Relaxed structures: GeSi7

In GeSi7, a fraction x of the Ge atoms was replaced by C. Every composition used one cell of 16 atoms with 2 of these sites, and the atoms and the lattice relaxed.

GeSi7 (C2/m), relaxed in r2SCAN (VASP):
{"group": "C2/m", "cell": {"a": 8.463, "b": 4.934, "c": 8.723, "beta": 108.6}, "sites": [["Ge", "2a", 0, 0, 0], ["Si", "2d", 0, 0.5, 0.5], ["Si", "4i", 0.2478, 0, 0.2593], ["Si", "8j", 0.0048, 0.2471, 0.7422]]}

GeSi7 (C2/m), relaxed in PBEsol (VASP):
{"group": "C2/m", "cell": {"a": 8.48, "b": 4.947, "c": 8.739, "beta": 108.63}, "sites": [["Ge", "2a", 0, 0, 0], ["Si", "2d", 0, 0.5, 0.5], ["Si", "4i", 0.245, 0, 0.2619], ["Si", "8j", 0.0089, 0.2468, 0.7434]]}

GeSi7 (C2/m), relaxed in r2SCAN-L (VASP):
{"group": "C2/m", "cell": {"a": 8.452, "b": 4.937, "c": 8.742, "beta": 108.54}, "sites": [["Ge", "2a", 0, 0, 0], ["Si", "2d", 0, 0.5, 0.5], ["Si", "4i", 0.2467, 0, 0.2607], ["Si", "8j", 0.0066, 0.2464, 0.7412]]}

GeSi7 (C2/m), relaxed in AM05 (SIESTA):
{"group": "C2/m", "cell": {"a": 8.52, "b": 4.966, "c": 8.798, "beta": 108.6}, "sites": [["Ge", "2a", 0, 0, 0], ["Si", "2d", 0, 0.5, 0.5], ["Si", "4i", 0.2449, 0, 0.2625], ["Si", "8j", 0.0087, 0.247, 0.7432]]}

CSi7 (C2/m), relaxed in r2SCAN (VASP) (doubtful: the cells may differ in a second way, such as a distortion that only some of them made, so their differences needn't come from the stated change):
{"group": "C2/m", "cell": {"a": 8.482, "b": 4.794, "c": 8.308, "beta": 118.33}, "sites": [["C", "2a", 0, 0, 0], ["Si", "2d", 0, 0.5, 0.5], ["Si", "4i", 0.2202, 0, 0.2031], ["Si", "8j", 0.0186, 0.245, 0.7652]]}

CSi7 (C2/m), relaxed in PBEsol (VASP) (doubtful: the cells may differ in a second way, such as a distortion that only some of them made, so their differences needn't come from the stated change):
{"group": "C2/m", "cell": {"a": 8.504, "b": 4.818, "c": 8.214, "beta": 118.25}, "sites": [["C", "2a", 0, 0, 0], ["Si", "2d", 0, 0.5, 0.5], ["Si", "4i", 0.226, 0, 0.1996], ["Si", "8j", 0.0143, 0.2442, 0.7687]]}

CSi7 (C2/m), relaxed in r2SCAN-L (VASP) (doubtful: the cells may differ in a second way, such as a distortion that only some of them made, so their differences needn't come from the stated change):
{"group": "C2/m", "cell": {"a": 8.492, "b": 4.805, "c": 8.336, "beta": 118.22}, "sites": [["C", "2a", 0, 0, 0], ["Si", "2d", 0, 0.5, 0.5], ["Si", "4i", 0.2147, 0, 0.2059], ["Si", "8j", 0.0253, 0.2445, 0.7652]]}
